Relaxed structures: WS3

Biaxial strain was applied to WS3 in the (010) plane. Positive strain is tensile. The atoms and the rest of the lattice relaxed, so that the only stress is the imposed one.

WS3 (Imma), -1% biaxial strain in the (010) plane, relaxed in PBEsol (GPAW):
{"group": "Imma", "cell": {"a": 6.644, "b": 8.198, "c": 5.446}, "sites": [["S", "4e", 0, 0.25, 0.7901], ["S", "8g", 0.25, 0.1126, 0.25], ["W", "4a", 0, 0, 0]]}

WS3 (Imma), +1% biaxial strain in the (010) plane, relaxed in PBEsol (GPAW):
{"group": "Imma", "cell": {"a": 6.778, "b": 8.106, "c": 5.556}, "sites": [["S", "4e", 0, 0.25, 0.7925], ["S", "8g", 0.25, 0.111, 0.25], ["W", "4a", 0, 0, 0]]}

WS3 (Imma), +2% biaxial strain in the (010) plane, relaxed in PBEsol (GPAW):
{"group": "Imma", "cell": {"a": 6.845, "b": 8.065, "c": 5.612}, "sites": [["S", "4e", 0, 0.25, 0.7936], ["S", "8g", 0.25, 0.1102, 0.25], ["W", "4a", 0, 0, 0]]}

WS3 (Imma), +2% biaxial strain in the (010) plane, other dimensions held, relaxed in PBEsol (GPAW):
{"group": "Imma", "cell": {"a": 6.845, "b": 8.151, "c": 5.612}, "sites": [["S", "4e", 0, 0.25, 0.7985], ["S", "8g", 0.25, 0.1098, 0.25], ["W", "4a", 0, 0, 0]]}
